Relaxed structures: Cu4CoNiSn2

A uniaxial stress strained Cu4CoNiSn2 along [001]. Positive strain is tensile. Indices refer to the conventional cell of the ordered crystal (Amm2). The atoms and the rest of the lattice relaxed, so that the only stress is the imposed one.

Cu4CoNiSn2 (Amm2), relaxed in PBE (GPAW):
{"group": "Amm2", "cell": {"a": 4.323, "b": 5.347, "c": 9.593}, "sites": [["Co", "2b", 0.5, 0, 0.1702], ["Cu", "4d", 0, 0.2368, 0.0725], ["Cu", "4e", 0.5, 0.2361, 0.9265], ["Ni", "2a", 0, 0, 0.8338], ["Sn", "2a", 0, 0, 0.3249], ["Sn", "2b", 0.5, 0, 0.6732]]}

Cu4CoNiSn2 (Amm2), -2.4% uniaxial strain along [001], relaxed in PBE (GPAW):
{"group": "Amm2", "cell": {"a": 4.352, "b": 5.397, "c": 9.363}, "sites": [["Co", "2b", 0.5, 0, 0.1706], ["Cu", "4d", 0, 0.236, 0.0737], ["Cu", "4e", 0.5, 0.2348, 0.9256], ["Ni", "2a", 0, 0, 0.8325], ["Sn", "2a", 0, 0, 0.3266], ["Sn", "2b", 0.5, 0, 0.6716]]}

Cu4CoNiSn2 (Amm2), -1.2% uniaxial strain along [001], relaxed in PBE (GPAW):
{"group": "Amm2", "cell": {"a": 4.338, "b": 5.371, "c": 9.478}, "sites": [["Co", "2b", 0.5, 0, 0.1704], ["Cu", "4d", 0, 0.2364, 0.0731], ["Cu", "4e", 0.5, 0.2355, 0.9261], ["Ni", "2a", 0, 0, 0.8331], ["Sn", "2a", 0, 0, 0.3258], ["Sn", "2b", 0.5, 0, 0.6724]]}

Cu4CoNiSn2 (Amm2), +1.2% uniaxial strain along [001], relaxed in PBE (GPAW):
{"group": "Amm2", "cell": {"a": 4.309, "b": 5.324, "c": 9.708}, "sites": [["Co", "2b", 0.5, 0, 0.1698], ["Cu", "4d", 0, 0.2372, 0.0718], ["Cu", "4e", 0.5, 0.2367, 0.9271], ["Ni", "2a", 0, 0, 0.8346], ["Sn", "2a", 0, 0, 0.3239], ["Sn", "2b", 0.5, 0, 0.674]]}

Cu4CoNiSn2 (Amm2), +2.4% uniaxial strain along [001], relaxed in PBE (GPAW):
{"group": "Amm2", "cell": {"a": 4.294, "b": 5.303, "c": 9.823}, "sites": [["Co", "2b", 0.5, 0, 0.1694], ["Cu", "4d", 0, 0.2375, 0.0711], ["Cu", "4e", 0.5, 0.2373, 0.9276], ["Ni", "2a", 0, 0, 0.8355], ["Sn", "2a", 0, 0, 0.323], ["Sn", "2b", 0.5, 0, 0.6748]]}

Cu4CoNiSn2 (Amm2), +2.4% uniaxial strain along [001], other dimensions held, relaxed in PBE (GPAW):
{"group": "Amm2", "cell": {"a": 4.323, "b": 5.347, "c": 9.823}, "sites": [["Co", "2b", 0.5, 0, 0.1696], ["Cu", "4d", 0, 0.2367, 0.0712], ["Cu", "4e", 0.5, 0.2364, 0.9275], ["Ni", "2a", 0, 0, 0.8353], ["Sn", "2a", 0, 0, 0.3232], ["Sn", "2b", 0.5, 0, 0.6745]]}
